Computed properties of BaCu2Te2 (I4/mmm)

BaCu2Te2 was derived from BaAg2Te2 (I4/mmm) by replacing Ag by Cu.

HSE06: hybrid DFT (VASP), gave the structure
r2SCAN: meta-GGA DFT (VASP), relaxed for itself
PET-OMat-S+D3(BJ): machine-learned potential, relaxed for itself
revTPSS: meta-GGA DFT (VASP), relaxed for itself

Computing times, on virtual CPUs of a shared Intel Xeon server
Method | k-points | One run
HSE06 (VASP) | 4×4×4 | 6.3 min on 6 CPUs
r2SCAN (VASP) | 7×7×7 | 6.8 min on 1 CPU
revTPSS (VASP) | 7×7×7 | 4.9 min on 2 CPUs
TM (VASP) | 7×7×7 | 1.9 min on 4 CPUs
r2SCANh (VASP) | 4×4×4 | 3 min on 8 CPUs
PET-OMat-S+D3(BJ) | n/a | under 1 s on 1 CPU
One run is the wall time to compute the 5-atom cell from scratch, at fixed geometry with those k-points, plus any analysis of its bands, orbitals and charges, which differs between methods. Semilocal runs correct the energies, forces and stresses of HSE06 (VASP) for a coarse k-mesh, and a single run's time leaves them out.

Spin-orbit coupling is left out of the properties listed below, though the crystal holds Te. The HSE06 k-mesh is coarse, which can put its gap about 0.05 eV off.

The crystal is tetragonal, I4/mmm (No. 139), with a = 4.292 Å, c = 14.144 Å. Its sites are Cu 4d (0, 1/2, 1/4); Te 4e (0, 0, 0.3632); Ba 2a (0, 0, 0).

At 0 K, PBEsol in the program VASP finds it unstable against strain, though PBEsol in the program Quantum ESPRESSO finds no imaginary vibration at the zone centre.

Property | Method and value
Band gap (eV) | HSE06 gives 0.84, r2SCAN gives 0.40, revTPSS gives 0.05
Formation energy (eV/atom) | HSE06 gives −0.912, r2SCAN gives −0.824, PET-OMat-S+D3(BJ) gives −0.649
Volume per atom (Å³) | HSE06 gives 26.05, r2SCAN gives 25.91, PET-OMat-S+D3(BJ) gives 24.75, revTPSS gives 24.99
Harmonic-mean hole mass (m_e) | r2SCAN gives 0.31
Highest TO phonon at Γ (cm⁻¹) | PET-OMat-S+D3(BJ) gives 142

In HSE06 the valence edge is mainly Te p and Cu d.